YSc2In2N5 (P-1)

This crystal was derived from YSc2In2N5 (C2/m; itself made from ScN by substitution) by rearranging the Sc and Y atoms into a pattern of space group P-1.

We optimised the atoms and lattice with plane-wave PBEsol in our DFT code, keeping the symmetry. We then ran the hybrid PBE0+D3(BJ)-ATM (our DFT code) on the result. For comparison we relaxed it with the machine-learned potential SevenNet-l3i5.

Computing times, on virtual CPUs of a shared Intel Xeon (Granite Rapids) server
Method | k-points | One run
PBEsol (our DFT code) | 4×3×3 | 2 min on 1 CPU
r2SCAN+rVV10 (VASP) | 4×3×3 | not given
PBE0+D3(BJ)-ATM (our DFT code) | 2×2×2 | 6 min on 1 CPU
SevenNet-l3i5 | n/a | under 1 s on 1 CPU
One run is the wall time to compute the 20-atom cell from scratch, at fixed geometry with those k-points, plus any analysis of its bands, orbitals and charges, which differs between methods.

Triclinic, P-1 (No. 2), with a = 5.617 Å, b = 6.590 Å, c = 7.321 Å, α = 103.0°, β = 97.1°, γ = 107.0°
N 2i (0.214, 0.152, 0.401), 2i (0.210, 0.656, 0.407), 2i (0.587, 0.442, 0.205), 2i (0.410, 0.047, 0.802), 2i (0.002, 0.235, 0.998)
Sc 2i (0.296, 0.099, 0.104), 1h (1/2, 1/2, 1/2), 1f (1/2, 0, 1/2)
Y 2i (0.299, 0.602, 0.103)
In 2i (0.893, 0.296, 0.300), 2i (0.104, 0.198, 0.698)

Property | Method and value
Band gap (eV) | PBEsol gives 1.41, PBE0+D3(BJ)-ATM gives 3.30
Formation energy (eV/atom) | PBEsol gives −1.080, SevenNet-l3i5 gives −0.991
Volume per atom (Å³) | PBEsol gives 12.36, SevenNet-l3i5 gives 12.86
Bulk modulus (GPa) | PBEsol gives 186, SevenNet-l3i5 gives 170
Harmonic-mean electron mass (m_e) | PBEsol gives 0.444
Shear modulus (GPa) | PBEsol gives 110, SevenNet-l3i5 gives 88

In PBEsol the gap is indirect; the valence edge is mainly N p; the conduction edge is mainly Sc d and Y d.

At 0 K, PBEsol finds no imaginary vibration at the zone centre. In PBEsol another ordering, of space group C2/m, lies 10 meV/atom lower.